Relaxed structures: TiSnO4

Films of TiSnO4 with (010) faces were cut to different thicknesses. Each has the bulk's composition, and bare surfaces. Indices refer to the conventional cell of the ordered crystal (Cmmm). On the tetragonal axes of the simpler crystal in which Ti and Sn aren't told apart, (010) is of the type {110}. The in-plane lattice was held at the bulk's, and all atoms relaxed.

The (010) surface of TiSnO4 (Cmmm), 6.7 Å film, relaxed in PBE (Quantum ESPRESSO):
12
Lattice="3.095 0 0 0 6.7026 0 0 0 18.8632" pbc="T T F"
O 0 0 6.412
Ti 1.547 0 7.429
O 1.547 2.047 7.559
O 1.547 4.656 7.559
Sn 0 3.351 7.996
O 0 0 8.884
O 0 3.351 9.979
Sn 0 0 10.867
O 1.547 1.305 11.305
O 1.547 5.398 11.305
Ti 1.547 3.351 11.434
O 0 3.351 12.452

The (010) surface of TiSnO4 (Cmmm), 13.4 Å film, relaxed in PBE (Quantum ESPRESSO):
24
Lattice="3.095 0 0 0 6.7026 0 0 0 25.5826" pbc="T T F"
O 0 0 6.462
Ti 1.547 0 7.491
O 1.547 2.055 7.526
O 1.547 4.647 7.526
Sn 0 3.351 7.908
O 0 0 8.925
O 0 3.351 9.914
Sn 0 0 10.956
O 1.547 1.375 11.118
O 1.547 5.327 11.118
Ti 1.547 3.351 11.245
O 0 3.351 12.418
O 0 0 13.164
Ti 1.547 0 14.337
O 1.547 1.976 14.465
O 1.547 4.727 14.465
Sn 0 3.351 14.627
O 0 0 15.668
O 0 3.351 16.657
Sn 0 0 17.674
O 1.547 1.296 18.057
Ti 1.547 3.351 18.092
O 1.547 5.406 18.057
O 0 3.351 19.12
